Relaxed structures: Ti2TaNbCo4Al4

Biaxial strain was applied to Ti2TaNbCo4Al4 in the (001) plane. Positive strain is tensile. Indices refer to the conventional cell of the ordered crystal (Cm). The atoms and the rest of the lattice relaxed, so that the only stress is the imposed one.

Ti2TaNbCo4Al4 (Cm), -3% biaxial strain in the (001) plane, relaxed in r2SCAN (VASP):
{"group": "Cm", "cell": {"a": 5.682, "b": 8.252, "c": 7.016, "beta": 101.63}, "sites": [["Al", "4b", 0.0026, 0.2508, 0.0087], ["Al", "4b", 0.149, 0.25, 0.5971], ["Co", "2a", 0.2594, 0, 0.0407], ["Co", "2a", 0.2615, 0.5, 0.0404], ["Co", "4b", 0.3283, 0.25, 0.3131], ["Nb", "2a", 0.427, 0, 0.7099], ["Ta", "2a", 0.4284, 0.5, 0.7152], ["Ti", "2a", 0.0814, 0, 0.3281], ["Ti", "2a", 0.0824, 0.5, 0.3279]]}

Ti2TaNbCo4Al4 (Cm), -3% biaxial strain in the (001) plane, relaxed in PBEsol (VASP):
{"group": "Cm", "cell": {"a": 5.669, "b": 8.212, "c": 7.001, "beta": 101.67}, "sites": [["Al", "4b", 0.3511, 0.25, 0.4044], ["Al", "4b", 0.4978, 0.2489, 0.9915], ["Co", "2a", 0.2386, 0, 0.959], ["Co", "2a", 0.2407, 0.5, 0.9587], ["Co", "4b", 0.1721, 0.2501, 0.6883], ["Nb", "2a", 0.0721, 0.5, 0.2878], ["Ta", "2a", 0.0704, 0, 0.2817], ["Ti", "2a", 0.4175, 0, 0.6722], ["Ti", "2a", 0.4187, 0.5, 0.672]]}

Ti2TaNbCo4Al4 (Cm), -1.5% biaxial strain in the (001) plane, relaxed in r2SCAN (VASP):
{"group": "Cm", "cell": {"a": 5.77, "b": 8.38, "c": 6.894, "beta": 102.06}, "sites": [["Al", "4b", 0.3494, 0.25, 0.397], ["Al", "4b", 0.4978, 0.2492, 0.992], ["Co", "2a", 0.2391, 0, 0.9619], ["Co", "2a", 0.2414, 0.5, 0.9616], ["Co", "4b", 0.1714, 0.2498, 0.6854], ["Nb", "2a", 0.074, 0.5, 0.2955], ["Ta", "2a", 0.0727, 0, 0.2901], ["Ti", "2a", 0.4173, 0, 0.6712], ["Ti", "2a", 0.4183, 0.5, 0.671]]}

Ti2TaNbCo4Al4 (Cm), -1.5% biaxial strain in the (001) plane, relaxed in PBEsol (VASP):
{"group": "Cm", "cell": {"a": 5.757, "b": 8.339, "c": 6.867, "beta": 102.07}, "sites": [["Al", "4b", 0.3497, 0.25, 0.3984], ["Al", "4b", 0.4978, 0.249, 0.9922], ["Co", "2a", 0.2389, 0, 0.9612], ["Co", "2a", 0.2413, 0.5, 0.9609], ["Co", "4b", 0.1716, 0.2498, 0.6865], ["Nb", "2a", 0.0737, 0.5, 0.2939], ["Ta", "2a", 0.0722, 0, 0.288], ["Ti", "2a", 0.4173, 0, 0.6711], ["Ti", "2a", 0.4183, 0.5, 0.6708]]}

Ti2TaNbCo4Al4 (Cm), +1.5% biaxial strain in the (001) plane, relaxed in r2SCAN (VASP):
{"group": "Cm", "cell": {"a": 5.946, "b": 8.635, "c": 6.701, "beta": 102.8}, "sites": [["Al", "4b", 0.0022, 0.2507, 0.0083], ["Al", "4b", 0.153, 0.25, 0.6124], ["Co", "2a", 0.2568, 0, 0.033], ["Co", "2a", 0.2597, 0.5, 0.0327], ["Co", "4b", 0.3289, 0.2506, 0.3157], ["Nb", "2a", 0.4246, 0, 0.6982], ["Ta", "2a", 0.4257, 0.5, 0.7037], ["Ti", "2a", 0.0821, 0, 0.3298], ["Ti", "2a", 0.0827, 0.5, 0.3296]]}

Ti2TaNbCo4Al4 (Cm), +1.5% biaxial strain in the (001) plane, relaxed in PBEsol (VASP):
{"group": "Cm", "cell": {"a": 5.932, "b": 8.593, "c": 6.664, "beta": 102.85}, "sites": [["Al", "4b", 0.3473, 0.25, 0.3891], ["Al", "4b", 0.4979, 0.2491, 0.9917], ["Co", "2a", 0.24, 0, 0.9665], ["Co", "2a", 0.2431, 0.5, 0.9662], ["Co", "4b", 0.1713, 0.2493, 0.6852], ["Nb", "2a", 0.0751, 0.5, 0.3007], ["Ta", "2a", 0.0739, 0, 0.2949], ["Ti", "2a", 0.4172, 0, 0.6701], ["Ti", "2a", 0.4178, 0.5, 0.6697]]}

Ti2TaNbCo4Al4 (Cm), +3% biaxial strain in the (001) plane, relaxed in r2SCAN (VASP):
{"group": "Cm", "cell": {"a": 6.034, "b": 8.763, "c": 6.616, "beta": 103.17}, "sites": [["Al", "4b", 0.0023, 0.2506, 0.0091], ["Al", "4b", 0.154, 0.2499, 0.616], ["Co", "2a", 0.2559, 0, 0.0301], ["Co", "2a", 0.2591, 0.5, 0.0298], ["Co", "4b", 0.3291, 0.2511, 0.3163], ["Nb", "2a", 0.4242, 0, 0.6963], ["Ta", "2a", 0.4253, 0.5, 0.7021], ["Ti", "2a", 0.0822, 0, 0.3295], ["Ti", "2a", 0.0825, 0.5, 0.3293]]}

Ti2TaNbCo4Al4 (Cm), +3% biaxial strain in the (001) plane, relaxed in PBEsol (VASP):
{"group": "Cm", "cell": {"a": 6.02, "b": 8.72, "c": 6.575, "beta": 103.23}, "sites": [["Al", "4b", 0.3464, 0.2501, 0.3857], ["Al", "4b", 0.4977, 0.2492, 0.9908], ["Co", "2a", 0.2405, 0, 0.9692], ["Co", "2a", 0.244, 0.5, 0.9687], ["Co", "4b", 0.1712, 0.2488, 0.6847], ["Nb", "2a", 0.0755, 0.5, 0.3026], ["Ta", "2a", 0.0744, 0, 0.2967], ["Ti", "2a", 0.4174, 0, 0.6703], ["Ti", "2a", 0.4177, 0.5, 0.6699]]}

Ti2TaNbCo4Al4 (Cm), +3% biaxial strain in the (001) plane, other dimensions held, relaxed in r2SCAN (VASP):
{"group": "Cm", "cell": {"a": 6.034, "b": 8.763, "c": 6.802, "beta": 102.8}, "sites": [["Al", "4b", 0.0026, 0.2506, 0.01], ["Al", "4b", 0.1525, 0.2499, 0.6102], ["Co", "2a", 0.2564, 0, 0.0335], ["Co", "2a", 0.2604, 0.5, 0.0333], ["Co", "4b", 0.3289, 0.2506, 0.3155], ["Nb", "2a", 0.4247, 0, 0.6986], ["Ta", "2a", 0.4259, 0.5, 0.7045], ["Ti", "2a", 0.0819, 0, 0.3295], ["Ti", "2a", 0.0827, 0.5, 0.3292]]}

Ti2TaNbCo4Al4 (Cm), +3% biaxial strain in the (001) plane, other dimensions held, relaxed in PBEsol (VASP):
{"group": "Cm", "cell": {"a": 6.02, "b": 8.72, "c": 6.769, "beta": 102.83}, "sites": [["Al", "4b", 0.3479, 0.2501, 0.3916], ["Al", "4b", 0.4974, 0.2491, 0.9899], ["Co", "2a", 0.2393, 0, 0.9659], ["Co", "2a", 0.2435, 0.5, 0.9656], ["Co", "4b", 0.1714, 0.2493, 0.6855], ["Nb", "2a", 0.0749, 0.5, 0.2999], ["Ta", "2a", 0.0737, 0, 0.2937], ["Ti", "2a", 0.4172, 0, 0.6706], ["Ti", "2a", 0.4181, 0.5, 0.6702]]}
